Relaxed structures: La2ScTiO6

In La2ScTiO6, every La atom was replaced by Y, In, Lu or Bi. Each began in the structure of La2ScTiO6, and the atoms and the lattice relaxed within its symmetry.

In2ScTiO6 (I4/m), held on the lattice of La2ScTiO6, relaxed in PBE:
{"group": "I4/m", "cell": {"a": 5.628, "c": 8.147}, "sites": [["In", "4d", 0, 0.5, 0.25], ["O", "4e", 0, 0, 0.2588], ["O", "8h", 0.1592, 0.6766, 0.5], ["Sc", "2a", 0, 0, 0], ["Ti", "2b", 0, 0, 0.5]]}
